Crystal record: Co3PdNi (R3m)

The starting structure is that of Co (Fm-3m), with 1/5 of the Co replaced by Pd and 1/5 of the Co replaced by Ni in one ordered arrangement.

We optimised the atoms and lattice with plane-wave PBEsol in our DFT code, keeping the symmetry. For comparison we relaxed it with the machine-learned potential PET-OMat-S and r2SCAN (our DFT code).

Computing times, on virtual CPUs of a shared AMD EPYC server
Method | k-points | One run
PBEsol (our DFT code) | 16×16×16 | 2.7 min on 2 CPUs
r2SCAN-L (VASP) | 16×16×16 | not given
r2SCAN (our DFT code) | 16×16×16 | 2 min on 4 CPUs
PET-OMat-S | n/a | under 1 s on 1 CPU
PBEsol+DMFT (w2dynamics) | 16×16×16 | not given
One run is the wall time to compute the 5-atom cell from scratch, at fixed geometry with those k-points, plus any analysis of its bands, orbitals and charges, which differs between methods. DMFT's k-points and times are for primitive cells, which can have fewer atoms, and one run covers its bands and all the iterations of its loop.

The density of states is a broadened average over interpolated bands, and can be 20% or more from the value at the Fermi level itself. Bulk Co3PdNi was computed with parallel spins. At its relaxed geometry under PBEsol, one antiparallel start ends within 15 meV per magnetic atom, so the true order is left open. The k-mesh alone can make changes of about 3% in the density of states, so its trend here is hardly resolved.

The crystal is trigonal, R3m (No. 160, hexagonal axes), with a = 2.542 Å, c = 30.615 Å. Its sites are Co 3a (0, 0, 0.9953), 3a (0, 0, 0.2013), 3a (0, 0, 0.5989); Ni 3a (0, 0, 0.8046); Pd 3a (0, 0, 0.3999).

At 0 K, PBEsol finds no imaginary vibration at the zone centre. In PBEsol it is unstable against its elements.

Method | Formation energy (eV/atom) | Bulk modulus (GPa) | Density of states within 0.4 eV of E_F (states/eV per atom) | Shear modulus (GPa)
PBEsol | 0.079 | 225 | 1.14 | 105
PET-OMat-S | 0.065 | 186 | n/a | 89
r2SCAN | 0.059 | 206 | 0.96 | 92

The force field EAM disagrees on the shear modulus, giving 58 GPa.